Relaxed structures: TlI

In TlI, every I atom was replaced by Cl or Br. Each began in the structure of TlI, and the atoms and the lattice relaxed within its symmetry.

TlI (Fm-3m), relaxed in PBEsol (Quantum ESPRESSO):
{"group": "Fm-3m", "cell": {"a": 6.87}, "sites": [["I", "4b", 0, 0, 0.5], ["Tl", "4a", 0, 0, 0]]}

TlI (Fm-3m), relaxed in PBE+SOC (VASP):
{"group": "Fm-3m", "cell": {"a": 7.105}, "sites": [["I", "4b", 0, 0, 0.5], ["Tl", "4a", 0, 0, 0]]}

TlI (Fm-3m), relaxed in PBE (CP2K):
{"group": "Fm-3m", "cell": {"a": 7.159}, "sites": [["I", "4b", 0, 0, 0.5], ["Tl", "4a", 0, 0, 0]]}

TlCl (Fm-3m), relaxed in PBE+SOC (VASP):
{"group": "Fm-3m", "cell": {"a": 6.513}, "sites": [["Cl", "4b", 0, 0, 0.5], ["Tl", "4a", 0, 0, 0]]}

TlBr (Fm-3m), relaxed in PBE+SOC (VASP):
{"group": "Fm-3m", "cell": {"a": 6.756}, "sites": [["Br", "4b", 0, 0, 0.5], ["Tl", "4a", 0, 0, 0]]}

TlBr (Fm-3m), relaxed in PBE (CP2K):
{"group": "Fm-3m", "cell": {"a": 6.819}, "sites": [["Br", "4b", 0, 0, 0.5], ["Tl", "4a", 0, 0, 0]]}

TlBr (Fm-3m), held on the lattice of TlI, relaxed in PBEsol (Quantum ESPRESSO):
{"group": "Fm-3m", "cell": {"a": 6.871}, "sites": [["Br", "4b", 0, 0, 0.5], ["Tl", "4a", 0, 0, 0]]}

TlBr (Fm-3m), held on the lattice of TlI, relaxed in PBE+SOC (VASP):
{"group": "Fm-3m", "cell": {"a": 7.105}, "sites": [["Br", "4b", 0, 0, 0.5], ["Tl", "4a", 0, 0, 0]]}

TlBr (Fm-3m), held on the lattice of TlI, relaxed in r2SCAN (our DFT code):
{"group": "Fm-3m", "cell": {"a": 7.051}, "sites": [["Br", "4b", 0, 0, 0.5], ["Tl", "4a", 0, 0, 0]]}

TlBr (Fm-3m), held on the lattice of TlI, relaxed in PBE (CP2K):
{"group": "Fm-3m", "cell": {"a": 7.159}, "sites": [["Br", "4b", 0, 0, 0.5], ["Tl", "4a", 0, 0, 0]]}
